Relaxed structures: SrCuP

In SrCuP, one P atom in 8 was replaced by Si, S or Se. All runs used one cell of 24 atoms, in which the atoms and the lattice relaxed.

Si substituting for P in SrCuP (P63/mmc), 1 in 8, relaxed in r2SCAN (VASP):
{"group": "P-6m2", "cell": {"a": 8.204, "c": 8.63}, "sites": [["Cu", "1a", 0, 0, 0], ["Cu", "1d", "1/3", "2/3", 0.5], ["Cu", "3j", 0.5005, 0.001, 0], ["Cu", "3k", 0.3337, 0.1669, 0.5], ["P", "1c", "1/3", "2/3", 0], ["P", "3j", 0.3344, 0.1672, 0], ["P", "3k", 0.5001, 0.0002, 0.5], ["Si", "1b", 0, 0, 0.5], ["Sr", "2i", "2/3", "1/3", 0.2497], ["Sr", "6n", 0.1669, 0.3337, 0.2475]]}

Si substituting for P in SrCuP (P63/mmc), 1 in 8, relaxed in PBE (GPAW):
{"group": "P-6m2", "cell": {"a": 8.277, "c": 8.661}, "sites": [["Cu", "1a", 0, 0, 0], ["Cu", "1d", "1/3", "2/3", 0.5], ["Cu", "3j", 0.5005, 0.001, 0], ["Cu", "3k", 0.3336, 0.1668, 0.5], ["P", "1c", "1/3", "2/3", 0], ["P", "3j", 0.3344, 0.1672, 0], ["P", "3k", 0.5001, 0.0002, 0.5], ["Si", "1b", 0, 0, 0.5], ["Sr", "2i", "2/3", "1/3", 0.2498], ["Sr", "6n", 0.1667, 0.3335, 0.2476]]}

S substituting for P in SrCuP (P63/mmc), 1 in 8, relaxed in PBE (GPAW):
{"group": "P-6m2", "cell": {"a": 8.244, "c": 8.646}, "sites": [["Cu", "1a", 0, 0, 0], ["Cu", "1d", "1/3", "2/3", 0.5], ["Cu", "3j", 0.0007, 0.5004, 0], ["Cu", "3k", 0.352, 0.176, 0.5], ["P", "1c", "1/3", "2/3", 0], ["P", "3j", 0.3319, 0.166, 0], ["P", "3k", 0.0037, 0.5018, 0.5], ["S", "1b", 0, 0, 0.5], ["Sr", "2i", "2/3", "1/3", 0.2428], ["Sr", "6n", 0.1674, 0.3347, 0.2475]]}

Se substituting for P in SrCuP (P63/mmc), 1 in 8, relaxed in r2SCAN (VASP):
{"group": "P-6m2", "cell": {"a": 8.207, "c": 8.64}, "sites": [["Cu", "1a", 0, 0, 0], ["Cu", "1d", "1/3", "2/3", 0.5], ["Cu", "3j", 0.0004, 0.5002, 0], ["Cu", "3k", 0.3609, 0.1804, 0.5], ["P", "1c", "1/3", "2/3", 0], ["P", "3j", 0.3316, 0.1658, 0], ["P", "3k", 0.0039, 0.502, 0.5], ["Se", "1b", 0, 0, 0.5], ["Sr", "2i", "2/3", "1/3", 0.2413], ["Sr", "6n", 0.1682, 0.3364, 0.2463]]}

Se substituting for P in SrCuP (P63/mmc), 1 in 8, relaxed in PBE (GPAW):
{"group": "P-6m2", "cell": {"a": 8.281, "c": 8.674}, "sites": [["Cu", "1a", 0, 0, 0], ["Cu", "1d", "1/3", "2/3", 0.5], ["Cu", "3j", 0.0003, 0.5002, 0], ["Cu", "3k", 0.3606, 0.1803, 0.5], ["P", "1c", "1/3", "2/3", 0], ["P", "3j", 0.3317, 0.1658, 0], ["P", "3k", 0.0043, 0.5021, 0.5], ["Se", "1b", 0, 0, 0.5], ["Sr", "2i", "2/3", "1/3", 0.241], ["Sr", "6n", 0.1684, 0.3368, 0.2462]]}
